Crystal record: TiHf2O6 (C222)

This crystal was built from GeSi2O6 (C222; itself made from SiO2 by substitution) by replacing Ge by Ti, then replacing Si by Hf.

How was it computed?
We optimised the atoms and lattice with plane-wave PBEsol in VASP, keeping the symmetry. We then ran the hybrid HSE06 (our DFT code) on the result. For comparison we relaxed it with the machine-learned potential SevenNet-l3i5.

Computing times, on virtual CPUs of a shared Intel Xeon (Granite Rapids) server
Method | k-points | One run
PBEsol (VASP) | 5×5×4 | not given
r2SCAN (our DFT code) | 5×5×4 | 97 s on 1 CPU
HSE06 (our DFT code) | 3×3×2 | 4 min on 1 CPU
SevenNet-l3i5 | n/a | under 1 s on 1 CPU
One run is the wall time to compute the 9-atom cell from scratch, at fixed geometry with those k-points, plus any analysis of its bands, orbitals and charges, which differs between methods.

Where are the atoms?
{"space_group": "C222 (No. 21)", "abc_angstrom": [6.059, 10.247, 6.577], "angles": [90, 90, 90], "sites": [["O", "8l", 0.329, 0.1026, 0.1589], ["O", "4h", 0, 0.2095, 0.5], ["Hf", "4k", 0.25, 0.25, 0.3287], ["Ti", "2b", 0, 0.5, 0]]}

Hf has 4 O at 1.93 to 1.94 Å; Ti has 4 O at 1.81 Å.

What does the calculation predict?
Property | Method and value
Band gap (eV) | PBEsol gives 4.29, HSE06 gives 6.04
Formation energy (eV/atom) | PBEsol gives −3.204, SevenNet-l3i5 gives −3.188
Volume per atom (Å³) | PBEsol gives 22.69, SevenNet-l3i5 gives 23.33
Bulk modulus (GPa) | SevenNet-l3i5 gives 69
Harmonic-mean electron mass (m_e) | PBEsol gives 1.354
Shear modulus (GPa) | SevenNet-l3i5 gives 15

In PBEsol the gap is indirect; the valence edge is mainly O p; the conduction edge is mainly Ti d and Hf d.

What is known of its stability?
At 0 K, PBEsol in our DFT code finds no imaginary vibration at the zone centre, though local-orbital optB88-vdW in the program SIESTA finds it unstable, with imaginary vibration at the zone centre (down to 46i cm⁻¹).